Relaxed structures: MnNi2Ge2

Shear strain was applied to MnNi2Ge2 between [010] and [100]. The strain is the decrease of the right angle between them, in hundredths of a radian. Only the atoms relaxed in the strained cells.

MnNi2Ge2 (Cmcm), +1.8% shear strain between [010] and [100], spin-polarized, relaxed in PBE (VASP):
{"group": "P2_1/m", "cell": {"a": 4.021, "b": 9.926, "c": 4.084, "beta": 119.23}, "sites": [["Ge", "4f", 0.2611, 0.1007, 0.7444], ["Mn", "2e", 0.0743, 0.75, 0.9274], ["Ni", "4f", 0.4097, 0.6238, 0.5918]]}

MnNi2Ge2 (Cmcm), +3.6% shear strain between [010] and [100], spin-polarized, relaxed in PBE (VASP):
{"group": "P2_1/m", "cell": {"a": 3.989, "b": 9.926, "c": 4.1, "beta": 118.84}, "sites": [["Ge", "4f", 0.483, 0.6007, 0.7467], ["Mn", "2e", 0.1464, 0.75, 0.0713], ["Ni", "4f", 0.1824, 0.1238, 0.5929]]}

MnNi2Ge2 (Cmcm), +5.4% shear strain between [010] and [100], spin-polarized, relaxed in PBE (VASP):
{"group": "P2_1/m", "cell": {"a": 3.957, "b": 9.926, "c": 4.101, "beta": 118.07}, "sites": [["Ge", "4f", 0.4828, 0.6007, 0.749], ["Mn", "2e", 0.1456, 0.75, 0.0697], ["Ni", "4f", 0.1825, 0.1238, 0.5941]]}
